Relaxed structures: Rb2CaMgBi2

In Rb2CaMgBi2, every Bi atom was replaced by As or Sb. Each began in the structure of Rb2CaMgBi2, and the atoms and the lattice relaxed within its symmetry.

Rb2CaMgBi2 (P-4m2), relaxed in HSE06 (VASP):
{"group": "P-4m2", "cell": {"a": 5.198, "c": 8.767}, "sites": [["Bi", "2g", 0, 0.5, 0.8], ["Ca", "1a", 0, 0, 0], ["Mg", "1b", 0.5, 0.5, 0], ["Rb", "2g", 0, 0.5, 0.3545]]}

Rb2CaMgBi2 (P-4m2), relaxed in PBEsol (VASP):
{"group": "P-4m2", "cell": {"a": 5.141, "c": 8.644}, "sites": [["Bi", "2g", 0, 0.5, 0.7976], ["Ca", "1a", 0, 0, 0], ["Mg", "1b", 0.5, 0.5, 0], ["Rb", "2g", 0, 0.5, 0.3545]]}

Rb2CaMgBi2 (P-4m2), relaxed in LDA (GPAW):
{"group": "P-4m2", "cell": {"a": 5.062, "c": 8.456}, "sites": [["Bi", "2g", 0, 0.5, 0.7954], ["Ca", "1a", 0, 0, 0], ["Mg", "1b", 0.5, 0.5, 0], ["Rb", "2g", 0, 0.5, 0.3557]]}

Rb2CaMgBi2 (P-4m2), relaxed in vdW-DF3-opt2 (Quantum ESPRESSO):
{"group": "P-4m2", "cell": {"a": 5.144, "c": 8.641}, "sites": [["Bi", "2g", 0, 0.5, 0.796], ["Ca", "1a", 0, 0, 0], ["Mg", "1b", 0.5, 0.5, 0], ["Rb", "2g", 0, 0.5, 0.3561]]}

Rb2CaMgBi2 (P-4m2), relaxed in optB88-vdW (SIESTA):
{"group": "P-4m2", "cell": {"a": 5.163, "c": 8.738}, "sites": [["Bi", "2g", 0, 0.5, 0.7949], ["Ca", "1a", 0, 0, 0], ["Mg", "1b", 0.5, 0.5, 0], ["Rb", "2g", 0, 0.5, 0.3566]]}

Rb2CaMgAs2 (P-4m2), relaxed in HSE06 (VASP):
{"group": "P-4m2", "cell": {"a": 4.861, "c": 8.083}, "sites": [["As", "2g", 0, 0.5, 0.813], ["Ca", "1a", 0, 0, 0], ["Mg", "1b", 0.5, 0.5, 0], ["Rb", "2g", 0, 0.5, 0.3627]]}

Rb2CaMgAs2 (P-4m2), relaxed in PBEsol (VASP):
{"group": "P-4m2", "cell": {"a": 4.82, "c": 7.982}, "sites": [["As", "2g", 0, 0.5, 0.8105], ["Ca", "1a", 0, 0, 0], ["Mg", "1b", 0.5, 0.5, 0], ["Rb", "2g", 0, 0.5, 0.3628]]}

Rb2CaMgAs2 (P-4m2), relaxed in LDA (GPAW):
{"group": "P-4m2", "cell": {"a": 4.75, "c": 7.825}, "sites": [["As", "2g", 0, 0.5, 0.8083], ["Ca", "1a", 0, 0, 0], ["Mg", "1b", 0.5, 0.5, 0], ["Rb", "2g", 0, 0.5, 0.3641]]}

Rb2CaMgAs2 (P-4m2), relaxed in vdW-DF3-opt2 (Quantum ESPRESSO):
{"group": "P-4m2", "cell": {"a": 4.826, "c": 8.007}, "sites": [["As", "2g", 0, 0.5, 0.8093], ["Ca", "1a", 0, 0, 0], ["Mg", "1b", 0.5, 0.5, 0], ["Rb", "2g", 0, 0.5, 0.364]]}

Rb2CaMgSb2 (P-4m2), relaxed in LDA (GPAW):
{"group": "P-4m2", "cell": {"a": 4.987, "c": 8.302}, "sites": [["Ca", "1a", 0, 0, 0], ["Mg", "1b", 0.5, 0.5, 0], ["Rb", "2g", 0, 0.5, 0.3577], ["Sb", "2g", 0, 0.5, 0.7996]]}

Rb2CaMgSb2 (P-4m2), relaxed in vdW-DF3-opt2 (Quantum ESPRESSO):
{"group": "P-4m2", "cell": {"a": 5.064, "c": 8.476}, "sites": [["Ca", "1a", 0, 0, 0], ["Mg", "1b", 0.5, 0.5, 0], ["Rb", "2g", 0, 0.5, 0.3583], ["Sb", "2g", 0, 0.5, 0.8002]]}

Rb2CaMgSb2 (P-4m2), relaxed in optB88-vdW (SIESTA):
{"group": "P-4m2", "cell": {"a": 5.086, "c": 8.579}, "sites": [["Ca", "1a", 0, 0, 0], ["Mg", "1b", 0.5, 0.5, 0], ["Rb", "2g", 0, 0.5, 0.3586], ["Sb", "2g", 0, 0.5, 0.7991]]}

Rb2CaMgSb2 (P-4m2), held on the lattice of Rb2CaMgBi2, relaxed in HSE06 (VASP):
{"group": "P-4m2", "cell": {"a": 5.198, "c": 8.768}, "sites": [["Ca", "1a", 0, 0, 0], ["Mg", "1b", 0.5, 0.5, 0], ["Rb", "2g", 0, 0.5, 0.3528], ["Sb", "2g", 0, 0.5, 0.8091]]}

Rb2CaMgSb2 (P-4m2), held on the lattice of Rb2CaMgBi2, relaxed in PBEsol (VASP):
{"group": "P-4m2", "cell": {"a": 5.141, "c": 8.644}, "sites": [["Ca", "1a", 0, 0, 0], ["Mg", "1b", 0.5, 0.5, 0], ["Rb", "2g", 0, 0.5, 0.3535], ["Sb", "2g", 0, 0.5, 0.8061]]}

Rb2CaMgSb2 (P-4m2), held on the lattice of Rb2CaMgBi2, relaxed in r2SCAN (VASP):
{"group": "P-4m2", "cell": {"a": 5.197, "c": 8.731}, "sites": [["Ca", "1a", 0, 0, 0], ["Mg", "1b", 0.5, 0.5, 0], ["Rb", "2g", 0, 0.5, 0.3546], ["Sb", "2g", 0, 0.5, 0.8083]]}

Rb2CaMgSb2 (P-4m2), held on the lattice of Rb2CaMgBi2, relaxed in LDA (GPAW):
{"group": "P-4m2", "cell": {"a": 5.062, "c": 8.456}, "sites": [["Ca", "1a", 0, 0, 0], ["Mg", "1b", 0.5, 0.5, 0], ["Rb", "2g", 0, 0.5, 0.3552], ["Sb", "2g", 0, 0.5, 0.8039]]}

Rb2CaMgSb2 (P-4m2), held on the lattice of Rb2CaMgBi2, relaxed in vdW-DF3-opt2 (Quantum ESPRESSO):
{"group": "P-4m2", "cell": {"a": 5.144, "c": 8.64}, "sites": [["Ca", "1a", 0, 0, 0], ["Mg", "1b", 0.5, 0.5, 0], ["Rb", "2g", 0, 0.5, 0.3557], ["Sb", "2g", 0, 0.5, 0.8046]]}
